Computed properties of Li2SiSO6 (R3)

Li2SiSO6 was derived from Li2SiTeO6 (R3) by replacing Te by S.

HSE06: hybrid DFT (our DFT code), gave the structure
r2SCAN: meta-GGA DFT (our DFT code), relaxed for itself
PBE0+SOC: hybrid DFT (our DFT code), relaxed for itself

Computing times, on virtual CPUs of a shared AMD EPYC server
Method | k-points | One run
HSE06 (our DFT code) | 6×6×6 | 68 s on 2 CPUs
r2SCAN (our DFT code) | 6×6×6 | 32 s on 1 CPU
MS2 (GPAW) | 6×6×6 | not given
mBEEF (VASP) | 6×6×6 | not given
PBE0+SOC (our DFT code) | 4×4×4 | 3.1 min on 2 CPUs
RPA@r2SCAN (VASP) | n/a | not given
One run is the wall time to compute the 10-atom cell from scratch, at fixed geometry with those k-points, plus any analysis of its bands, orbitals and charges, which differs between methods. Semilocal runs correct the energies, forces and stresses of PBE0+SOC (our DFT code) for a coarse k-mesh, and a single run's time leaves them out. The RPA's time for a cell covers about twenty starts of its program, on the primitive cell and several k-meshes, which count as one run.

The formation energy's elemental references include the S8 molecule. PBE0 is a global hybrid on PBE. PBE0 typically makes a semiconductor's gap 0.5 eV too wide.

Property | HSE06 | r2SCAN | PBE0+SOC
Band gap (eV) | 7.19 | 5.55 | 7.97
Formation energy (eV/atom) | −1.873 | −1.964 | n/a
Volume per atom (Å³) | 8.34 | 8.33 | 8.33
Bulk modulus (GPa) | 119 | 125 | 120
Harmonic-mean electron mass (m_e) | 0.885 | 0.991 | n/a
Harmonic-mean hole mass (m_e) | 3.20 | 3.30 | n/a

In HSE06 the gap is indirect. The cohesive energies that follow leave out zero-point motion and spin-orbit coupling. Auxiliary-field quantum Monte Carlo (AFQMC, in our DFT code with VASP) gives a cohesive energy of 4.75 ± 0.07 eV/atom at the HSE06 geometry, while PBEsol gives 5.12, r2SCAN gives 4.71, Hartree-Fock gives 2.69 and the RPA on Hartree-Fock's orbitals gives 4.32.

At 0 K, PBEsol in our DFT code finds no imaginary vibration at the zone centre. The RPA's numerical error is about 5 meV per atom in a crystal with a clear gap and 15 in one without, or at times three times that, so it doesn't resolve smaller differences. In RPA@r2SCAN (VASP), at the HSE06 geometry, this crystal's formation energy from the elements is −1.994 eV/atom.

The crystal is trigonal (R3). Its primitive cell in POSCAR format:
Li2SiSO6
1.0
2.2715 1.3115 4.6647
-2.2715 1.3115 4.6647
0 -2.6229 4.6647
Li O Si S
2 6 1 1
Direct
0.0038 0.0038 0.0038
0.7371 0.7371 0.7371
0.1634 0.4126 0.8215
0.4126 0.8215 0.1634
0.8215 0.1634 0.4126
0.306 0.9486 0.5502
0.9486 0.5502 0.306
0.5502 0.306 0.9486
0.5304 0.5304 0.5304
0.2033 0.2033 0.2033

Si has 6 O at 1.76 to 1.78 Å; S has 6 O at 1.65 to 1.67 Å.